Relaxed structures: GaBP2

One point defect at a time was put into strained GaBP2: B vacancy; Ga-on-P antisite (next to 3 B and 1 Ga); Cu interstitial. The perfect cell has 28 atoms. Its lattice was held, and the atoms relaxed.

GaBP2 (R3m), under +1.6% of biaxial strain in the (0001) plane ({111} on the underlying cubic axes), relaxed in PBE (VASP):
{"group": "R3m", "cell": {"a": 3.602, "c": 17.643}, "sites": [["B", "3a", 0, 0, 0.498], ["Ga", "3a", 0, 0, 0.9997], ["P", "3a", 0, 0, 0.3866], ["P", "3a", 0, 0, 0.8658]]}

A neutral B vacancy in GaBP2 (R3m), under +1.6% of biaxial strain in the (0001) plane ({111} on the underlying cubic axes), 28-atom cell, spin-polarized, relaxed in PBE (VASP):
{"group": "R3", "cell": {"a": 9.53, "c": 17.643}, "sites": [["B", "9b", 0.0333, 0.2291, 0.4508], ["B", "9b", 0.1524, 0.7159, 0.782], ["Ga", "3a", 0, 0, 0.2818], ["Ga", "9b", 0.0502, 0.2415, 0.9464], ["Ga", "9b", 0.1568, 0.7112, 0.2898], ["P", "3a", 0, 0, 0.1485], ["P", "3a", 0, 0, 0.7027], ["P", "9b", 0.0481, 0.2373, 0.3391], ["P", "9b", 0.0529, 0.2669, 0.814], ["P", "9b", 0.1411, 0.7071, 0.1523], ["P", "9b", 0.1441, 0.7151, 0.67]]}

A neutral Ga-on-P antisite (next to 3 B and 1 Ga) in GaBP2 (R3m), under +1.6% of biaxial strain in the (0001) plane ({111} on the underlying cubic axes), 28-atom cell, spin-polarized, relaxed in PBE (VASP):
{"group": "R3", "cell": {"a": 9.53, "c": 17.643}, "sites": [["B", "3a", 0, 0, 0.4992], ["B", "9b", 0.0446, 0.2369, 0.1649], ["B", "9b", 0.1288, 0.7184, 0.4994], ["Ga", "3a", 0, 0, 0.0011], ["Ga", "3a", 0, 0, 0.859], ["Ga", "9b", 0.0482, 0.2367, 0.6666], ["Ga", "9b", 0.1427, 0.7131, 0.9974], ["P", "3a", 0, 0, 0.3876], ["P", "9b", 0.0486, 0.2402, 0.0536], ["P", "9b", 0.0487, 0.2344, 0.5326], ["P", "9b", 0.1398, 0.708, 0.8642], ["P", "9b", 0.1417, 0.7155, 0.389]]}

A neutral Cu interstitial in GaBP2 (R3m), under +1.6% of biaxial strain in the (0001) plane ({111} on the underlying cubic axes), 28-atom cell, spin-polarized, relaxed in PBE (VASP):
{"group": "R3", "cell": {"a": 9.53, "c": 17.643}, "sites": [["B", "3a", 0, 0, 0.3529], ["B", "9b", 0.0097, 0.2612, 0.0227], ["B", "9b", 0.1521, 0.7177, 0.3569], ["Cu", "3a", 0, 0, 0.0397], ["Ga", "3a", 0, 0, 0.8634], ["Ga", "9b", 0.0461, 0.2339, 0.5225], ["Ga", "9b", 0.143, 0.7249, 0.8621], ["P", "3a", 0, 0, 0.241], ["P", "3a", 0, 0, 0.7261], ["P", "9b", 0.0363, 0.237, 0.9169], ["P", "9b", 0.058, 0.2367, 0.3896], ["P", "9b", 0.1426, 0.7136, 0.2454], ["P", "9b", 0.1428, 0.754, 0.7306]]}
